TiInN2 (C2/m)

The starting structure is that of TiN (Fm-3m), with 1/2 of the Ti replaced by In in one ordered arrangement.

Method
VASP relaxed the cell in PBE, with PBE PAW potentials (N, Ti_sv, In_d), a 520 eV cutoff, Gaussian smearing of 0.1 eV. A copy was also relaxed with the machine-learned potential MACE-MPA-0.

Computing times, on virtual CPUs of a shared server
Method | k-points | One run
PBE (VASP) | 13×13×7 | 2.5 min on 8 CPUs
LAK (VASP) | 13×13×7 | 7.1 min on 12 CPUs
MACE-MPA-0 | n/a | under 1 s on 1 CPU
One run is the wall time to compute the 8-atom cell from scratch, at fixed geometry with those k-points, plus any analysis of its bands, orbitals and charges, which differs between methods.

The density of states is a broadened average over interpolated bands, and can be 20% or more from the value at the Fermi level itself.

Structure
data_TiInN2
_symmetry_space_group_name_H-M 'C2/m'
_symmetry_Int_Tables_number 12
_cell_length_a 10.415
_cell_length_b 3.136
_cell_length_c 5.717
_cell_angle_alpha 90
_cell_angle_beta 98.95
_cell_angle_gamma 90
loop_
_atom_site_label
_atom_site_fract_x
_atom_site_fract_y
_atom_site_fract_z
N1 0 0 0
N2 0.7546 0 0.2264
N3 0 0.5 0.5
Ti1 0.3756 0 0.0949
In1 0.1257 0 0.3803

Properties
Method | Formation energy (eV/atom) | Volume per atom (Å³) | Bulk modulus (GPa) | Density of states at E_F (states/eV per atom)
PBE | −0.453 | 11.53 | n/a | 0.42
MACE-MPA-0 | −0.550 | 11.43 | 187 | n/a

It has no band gap in PBE, and the states at the Fermi level are mainly Ti d. Local-orbital BLYP in the program SIESTA has no result, as its relaxation didn't settle in 14 steps.

Stability
At 0 K, MACE-MPA-0 finds no imaginary vibration in a supercell of 64 atoms.